Relaxed structures: SnGeSeTe

Biaxial strain was applied to SnGeSeTe in the (001) plane. Positive strain is tensile. Indices refer to the conventional cell of the ordered crystal (Pm). The atoms and the rest of the lattice relaxed, so that the only stress is the imposed one.

SnGeSeTe (Pm), relaxed in rev-vdW-DF2 (VASP):
{"group": "Pm", "cell": {"a": 4.608, "b": 4.165, "c": 11.597, "beta": 90.56}, "sites": [["Ge", "1a", 0.6022, 0, 0.6158], ["Ge", "1a", 0.8757, 0, 0.1286], ["Se", "1a", 0.9873, 0, 0.3441], ["Se", "1b", 0.5173, 0.5, 0.1414], ["Sn", "1b", 0.0897, 0.5, 0.9021], ["Sn", "1b", 0.3927, 0.5, 0.3794], ["Te", "1a", 0.5297, 0, 0.8516], ["Te", "1b", 0.0054, 0.5, 0.637]]}

SnGeSeTe (Pm), relaxed in LDA (CP2K):
{"group": "Pm", "cell": {"a": 4.531, "b": 4.082, "c": 11.302, "beta": 90.56}, "sites": [["Ge", "1a", 0.6006, 0, 0.6125], ["Ge", "1a", 0.8749, 0, 0.1259], ["Se", "1a", 0.985, 0, 0.3434], ["Se", "1b", 0.518, 0.5, 0.1408], ["Sn", "1b", 0.0991, 0.5, 0.9076], ["Sn", "1b", 0.3868, 0.5, 0.3809], ["Te", "1a", 0.5318, 0, 0.8526], ["Te", "1b", 0.0038, 0.5, 0.6364]]}

SnGeSeTe (Pm), -3% biaxial strain in the (001) plane, relaxed in r2SCAN+rVV10 (VASP):
{"group": "Pm", "cell": {"a": 4.583, "b": 3.98, "c": 11.702, "beta": 90.47}, "sites": [["Ge", "1a", 0.6, 0, 0.6181], ["Ge", "1a", 0.8771, 0, 0.1278], ["Se", "1a", 0.9913, 0, 0.3392], ["Se", "1b", 0.5174, 0.5, 0.145], ["Sn", "1b", 0.0836, 0.5, 0.9022], ["Sn", "1b", 0.396, 0.5, 0.3801], ["Te", "1a", 0.5287, 0, 0.8503], ["Te", "1b", 0.0059, 0.5, 0.6373]]}

SnGeSeTe (Pm), -3% biaxial strain in the (001) plane, relaxed in rev-vdW-DF2 (VASP):
{"group": "Pm", "cell": {"a": 4.47, "b": 4.041, "c": 11.804, "beta": 90.45}, "sites": [["Ge", "1a", 0.5988, 0, 0.6122], ["Ge", "1a", 0.8818, 0, 0.1295], ["Se", "1a", 0.9754, 0, 0.3425], ["Se", "1b", 0.5039, 0.5, 0.1418], ["Sn", "1b", 0.0845, 0.5, 0.9099], ["Sn", "1b", 0.4006, 0.5, 0.3822], ["Te", "1a", 0.5374, 0, 0.8457], ["Te", "1b", 0.0177, 0.5, 0.6362]]}

SnGeSeTe (Pm), -3% biaxial strain in the (001) plane, relaxed in LDA (CP2K) (doubtful: this method may have relaxed the cell to another structure than the given one):
{"group": "Pm", "cell": {"a": 4.396, "b": 3.959, "c": 11.83, "beta": 90.73}, "sites": [["Ge", "1a", 0.5931, 0, 0.385], ["Ge", "1a", 0.878, 0, 0.8728], ["Se", "1a", 0.9325, 0, 0.663], ["Se", "1b", 0.4991, 0.5, 0.8634], ["Sn", "1b", 0.1561, 0.5, 0.0687], ["Sn", "1b", 0.3413, 0.5, 0.6138], ["Te", "1a", 0.5812, 0, 0.1535], ["Te", "1b", 0.0188, 0.5, 0.3797]]}

SnGeSeTe (Pm), -1.5% biaxial strain in the (001) plane, relaxed in r2SCAN+rVV10 (VASP):
{"group": "Pm", "cell": {"a": 4.653, "b": 4.042, "c": 11.607, "beta": 90.52}, "sites": [["Ge", "1a", 0.6017, 0, 0.6192], ["Ge", "1a", 0.8744, 0, 0.1273], ["Se", "1a", 0.9966, 0, 0.3395], ["Se", "1b", 0.5234, 0.5, 0.1451], ["Sn", "1b", 0.0882, 0.5, 0.8994], ["Sn", "1b", 0.3918, 0.5, 0.3792], ["Te", "1a", 0.5249, 0, 0.8527], ["Te", "1b", 0.9991, 0.5, 0.6375]]}

SnGeSeTe (Pm), -1.5% biaxial strain in the (001) plane, relaxed in rev-vdW-DF2 (VASP):
{"group": "Pm", "cell": {"a": 4.539, "b": 4.103, "c": 11.685, "beta": 90.51}, "sites": [["Ge", "1a", 0.6018, 0, 0.6145], ["Ge", "1a", 0.8769, 0, 0.1287], ["Se", "1a", 0.9802, 0, 0.3432], ["Se", "1b", 0.5096, 0.5, 0.1413], ["Sn", "1b", 0.0888, 0.5, 0.9058], ["Sn", "1b", 0.3946, 0.5, 0.3808], ["Te", "1a", 0.5352, 0, 0.8492], ["Te", "1b", 0.0128, 0.5, 0.6365]]}

SnGeSeTe (Pm), -1.5% biaxial strain in the (001) plane, relaxed in LDA (CP2K):
{"group": "Pm", "cell": {"a": 4.464, "b": 4.02, "c": 11.426, "beta": 90.48}, "sites": [["Ge", "1a", 0.6001, 0, 0.6113], ["Ge", "1a", 0.8766, 0, 0.1266], ["Se", "1a", 0.9753, 0, 0.3425], ["Se", "1b", 0.51, 0.5, 0.1406], ["Sn", "1b", 0.1017, 0.5, 0.9119], ["Sn", "1b", 0.3857, 0.5, 0.3823], ["Te", "1a", 0.5395, 0, 0.8498], ["Te", "1b", 0.0112, 0.5, 0.6351]]}

SnGeSeTe (Pm), +1.5% biaxial strain in the (001) plane, relaxed in r2SCAN+rVV10 (VASP):
{"group": "Pm", "cell": {"a": 4.795, "b": 4.165, "c": 11.46, "beta": 90.58}, "sites": [["Ge", "1a", 0.6041, 0, 0.6185], ["Ge", "1a", 0.8718, 0, 0.1281], ["Se", "1a", 0.0068, 0, 0.3411], ["Se", "1b", 0.5362, 0.5, 0.1452], ["Sn", "1b", 0.0967, 0.5, 0.8974], ["Sn", "1b", 0.3852, 0.5, 0.3777], ["Te", "1a", 0.5147, 0, 0.8539], ["Te", "1b", 0.9846, 0.5, 0.6382]]}

SnGeSeTe (Pm), +1.5% biaxial strain in the (001) plane, relaxed in rev-vdW-DF2 (VASP):
{"group": "Pm", "cell": {"a": 4.677, "b": 4.228, "c": 11.525, "beta": 90.62}, "sites": [["Ge", "1a", 0.6033, 0, 0.6162], ["Ge", "1a", 0.8737, 0, 0.1286], ["Se", "1a", 0.9932, 0, 0.3447], ["Se", "1b", 0.5241, 0.5, 0.1414], ["Sn", "1b", 0.0934, 0.5, 0.9003], ["Sn", "1b", 0.3892, 0.5, 0.3784], ["Te", "1a", 0.5251, 0, 0.8531], ["Te", "1b", 0.998, 0.5, 0.6371]]}

SnGeSeTe (Pm), +1.5% biaxial strain in the (001) plane, relaxed in LDA (CP2K):
{"group": "Pm", "cell": {"a": 4.6, "b": 4.143, "c": 11.206, "beta": 90.61}, "sites": [["Ge", "1a", 0.6021, 0, 0.6121], ["Ge", "1a", 0.8733, 0, 0.1258], ["Se", "1a", 0.9924, 0, 0.3444], ["Se", "1b", 0.5254, 0.5, 0.1409], ["Sn", "1b", 0.0998, 0.5, 0.9058], ["Sn", "1b", 0.3853, 0.5, 0.3802], ["Te", "1a", 0.5252, 0, 0.8537], ["Te", "1b", 0.9965, 0.5, 0.6371]]}

SnGeSeTe (Pm), +3% biaxial strain in the (001) plane, relaxed in r2SCAN+rVV10 (VASP):
{"group": "Pm", "cell": {"a": 4.866, "b": 4.227, "c": 11.369, "beta": 90.59}, "sites": [["Ge", "1a", 0.6066, 0, 0.6176], ["Ge", "1a", 0.8692, 0, 0.1278], ["Se", "1a", 0.0115, 0, 0.3413], ["Se", "1b", 0.542, 0.5, 0.1453], ["Sn", "1b", 0.1015, 0.5, 0.8978], ["Sn", "1b", 0.3812, 0.5, 0.3775], ["Te", "1a", 0.5097, 0, 0.8542], ["Te", "1b", 0.9784, 0.5, 0.6385]]}

SnGeSeTe (Pm), +3% biaxial strain in the (001) plane, relaxed in rev-vdW-DF2 (VASP):
{"group": "Pm", "cell": {"a": 4.746, "b": 4.291, "c": 11.444, "beta": 90.66}, "sites": [["Ge", "1a", 0.6049, 0, 0.616], ["Ge", "1a", 0.8713, 0, 0.1284], ["Se", "1a", 0.9988, 0, 0.345], ["Se", "1b", 0.5308, 0.5, 0.1415], ["Sn", "1b", 0.098, 0.5, 0.8998], ["Sn", "1b", 0.3851, 0.5, 0.378], ["Te", "1a", 0.5204, 0, 0.8541], ["Te", "1b", 0.9906, 0.5, 0.6372]]}

SnGeSeTe (Pm), +3% biaxial strain in the (001) plane, relaxed in LDA (CP2K):
{"group": "Pm", "cell": {"a": 4.668, "b": 4.204, "c": 11.111, "beta": 90.64}, "sites": [["Ge", "1a", 0.6044, 0, 0.611], ["Ge", "1a", 0.8709, 0, 0.1254], ["Se", "1a", 0.9983, 0, 0.3449], ["Se", "1b", 0.5324, 0.5, 0.141], ["Sn", "1b", 0.1034, 0.5, 0.9057], ["Sn", "1b", 0.3819, 0.5, 0.3801], ["Te", "1a", 0.5195, 0, 0.8543], ["Te", "1b", 0.9893, 0.5, 0.6375]]}

SnGeSeTe (Pm), +3% biaxial strain in the (001) plane, other dimensions held, relaxed in r2SCAN+rVV10 (VASP):
{"group": "Pm", "cell": {"a": 4.866, "b": 4.227, "c": 11.536, "beta": 90.56}, "sites": [["Ge", "1a", 0.6062, 0, 0.6207], ["Ge", "1a", 0.8697, 0, 0.1295], ["Se", "1a", 0.0105, 0, 0.3405], ["Se", "1b", 0.5411, 0.5, 0.1461], ["Sn", "1b", 0.1009, 0.5, 0.8946], ["Sn", "1b", 0.3809, 0.5, 0.3753], ["Te", "1a", 0.5112, 0, 0.8543], ["Te", "1b", 0.9795, 0.5, 0.639]]}

SnGeSeTe (Pm), +3% biaxial strain in the (001) plane, other dimensions held, relaxed in rev-vdW-DF2 (VASP):
{"group": "Pm", "cell": {"a": 4.746, "b": 4.291, "c": 11.598, "beta": 90.58}, "sites": [["Ge", "1a", 0.6053, 0, 0.6191], ["Ge", "1a", 0.871, 0, 0.1299], ["Se", "1a", 0.9969, 0, 0.3441], ["Se", "1b", 0.5291, 0.5, 0.1422], ["Sn", "1b", 0.0978, 0.5, 0.897], ["Sn", "1b", 0.3843, 0.5, 0.3758], ["Te", "1a", 0.5227, 0, 0.8544], ["Te", "1b", 0.9928, 0.5, 0.6376]]}

SnGeSeTe (Pm), +3% biaxial strain in the (001) plane, other dimensions held, relaxed in LDA (CP2K):
{"group": "Pm", "cell": {"a": 4.668, "b": 4.204, "c": 11.3, "beta": 90.56}, "sites": [["Ge", "1a", 0.6037, 0, 0.6153], ["Ge", "1a", 0.8714, 0, 0.1274], ["Se", "1a", 0.9969, 0, 0.3439], ["Se", "1b", 0.5306, 0.5, 0.1417], ["Sn", "1b", 0.1019, 0.5, 0.9018], ["Sn", "1b", 0.382, 0.5, 0.3773], ["Te", "1a", 0.5219, 0, 0.8548], ["Te", "1b", 0.9917, 0.5, 0.6377]]}
